Relaxed structures: Zn3P2

A uniaxial stress strained Zn3P2 along [100]. Positive strain is tensile. The atoms and the rest of the lattice relaxed, so that the only stress is the imposed one.

Zn3P2 (P42/nmc), -0.8% uniaxial strain along [100], relaxed in PBE (GPAW):
{"group": "Pmmn", "origin": 2, "cell": {"a": 8.048, "b": 8.117, "c": 11.457}, "sites": [["P", "2a", 0.25, 0.25, 0.0032], ["P", "2a", 0.25, 0.25, 0.4967], ["P", "2b", 0.25, 0.75, 0.4955], ["P", "2b", 0.25, 0.75, 0.9958], ["P", "8g", 0.004, 0.0039, 0.7501], ["Zn", "4e", 0.25, 0.003, 0.8977], ["Zn", "4e", 0.25, 0.0334, 0.3573], ["Zn", "4e", 0.25, 0.5332, 0.6346], ["Zn", "4f", 0.0031, 0.25, 0.6035], ["Zn", "4f", 0.0316, 0.25, 0.1429], ["Zn", "4f", 0.032, 0.75, 0.1355]]}

Zn3P2 (P42/nmc), +0.8% uniaxial strain along [100], relaxed in PBE (GPAW):
{"group": "Pmmn", "origin": 2, "cell": {"a": 8.11, "b": 8.178, "c": 11.374}, "sites": [["P", "2a", 0.25, 0.25, 0.0027], ["P", "2a", 0.25, 0.25, 0.4972], ["P", "2b", 0.25, 0.75, 0.4956], ["P", "2b", 0.25, 0.75, 0.9958], ["P", "8g", 0.0039, 0.0039, 0.7501], ["Zn", "4e", 0.25, 0.0027, 0.8982], ["Zn", "4e", 0.25, 0.0343, 0.3568], ["Zn", "4e", 0.25, 0.5337, 0.6352], ["Zn", "4f", 0.0027, 0.25, 0.6029], ["Zn", "4f", 0.0323, 0.25, 0.1432], ["Zn", "4f", 0.0326, 0.75, 0.136]]}

Zn3P2 (P42/nmc), +1.6% uniaxial strain along [100], relaxed in PBE (GPAW):
{"group": "Pmmn", "origin": 2, "cell": {"a": 8.106, "b": 8.243, "c": 11.332}, "sites": [["P", "2a", 0.25, 0.25, 0.0024], ["P", "2a", 0.25, 0.25, 0.4974], ["P", "2b", 0.25, 0.75, 0.4957], ["P", "2b", 0.25, 0.75, 0.9958], ["P", "8g", 0.0039, 0.0039, 0.7503], ["Zn", "4e", 0.25, 0.0025, 0.899], ["Zn", "4e", 0.25, 0.0359, 0.3565], ["Zn", "4e", 0.25, 0.5345, 0.635], ["Zn", "4f", 0.0026, 0.25, 0.6031], ["Zn", "4f", 0.0317, 0.25, 0.1433], ["Zn", "4f", 0.0323, 0.75, 0.1366]]}

Zn3P2 (P42/nmc), +1.6% uniaxial strain along [100], other dimensions held, relaxed in PBE (GPAW):
{"group": "Pmmn", "origin": 2, "cell": {"a": 8.113, "b": 8.243, "c": 11.416}, "sites": [["P", "2a", 0.25, 0.25, 0.0029], ["P", "2a", 0.25, 0.25, 0.4968], ["P", "2b", 0.25, 0.75, 0.4959], ["P", "2b", 0.25, 0.75, 0.996], ["P", "8g", 0.0043, 0.0042, 0.7503], ["Zn", "4e", 0.25, 0.0027, 0.8996], ["Zn", "4e", 0.25, 0.0365, 0.3559], ["Zn", "4e", 0.25, 0.5352, 0.6353], ["Zn", "4f", 0.0028, 0.25, 0.6023], ["Zn", "4f", 0.0322, 0.25, 0.1436], ["Zn", "4f", 0.0331, 0.75, 0.1369]]}
